Computed properties of TaW2Mo4 (Cm)

The starting structure is that of Mo (Fm-3m), with 2/7 of the Mo replaced by W and 1/7 of the Mo replaced by Ta in one ordered arrangement.

Structure relaxed by r2SCAN in our DFT code. Also run on that structure: the hybrid HSE06 (our DFT code). Relaxed separately: PBEsol (our DFT code) and the machine-learned potential PET-OMAD-S.

Computing times, on virtual CPUs of a shared AMD EPYC server
Method | k-points | One run
r2SCAN (our DFT code) | 12×12×5 | 83 s on 2 CPUs
r2SCAN (VASP) | 12×12×5 | not given
PBEsol (our DFT code) | 12×12×5 | 93 s on 1 CPU
HSE06 (our DFT code) | 11×11×5 | 90 s on 8 CPUs
HSE12s (our DFT code) | 11×11×5 | 2.2 min on 8 CPUs
PET-OMAD-S | n/a | under 1 s on 1 CPU
One run is the wall time to compute the 7-atom cell from scratch, at fixed geometry with those k-points, plus any analysis of its bands, orbitals and charges, which differs between methods.

HSE06 tends to make a metal's bands too wide and its moments too large, so a GGA is often nearer to measurement. The density of states is a broadened average over interpolated bands, and can be 20% or more from the value at the Fermi level itself.

The crystal is monoclinic (Cm). Its primitive cell in extended XYZ format, in Å:
7
Lattice="4.9921 -1.5867 0.5935 4.9921 1.5867 0.5935 0.1614 0 7.087" pbc="T T T"
Mo 2.886 0 1.377
Mo 5.753 0 2.709
Mo 1.504 0 4.193
Mo 4.417 0 5.56
Ta 7.28 0 6.918
W 9.958 0 1.202
W 8.623 0 4.05

At 0 K, PBEsol finds no imaginary vibration at the zone centre.

Property | r2SCAN | HSE06 | PBEsol | PET-OMAD-S
Formation energy (eV/atom) | −0.081 | n/a | −0.080 | −0.062
Volume per atom (Å³) | 16.00 | n/a | 15.71 | 15.72
Bulk modulus (GPa) | n/a | n/a | 283 | 259
Density of states at E_F (states/eV per atom) | 0.43 | 0.36 | 0.46 | n/a
Shear modulus (GPa) | n/a | n/a | 131 | 97
Debye temperature from elasticity (K) | n/a | n/a | 405 | 350
Highest phonon at Γ (cm⁻¹) | n/a | n/a | 270 | 260

It has no band gap in r2SCAN, and the states at the Fermi level are mainly Mo d and W d. It has none in HSE06 or HSE12s either.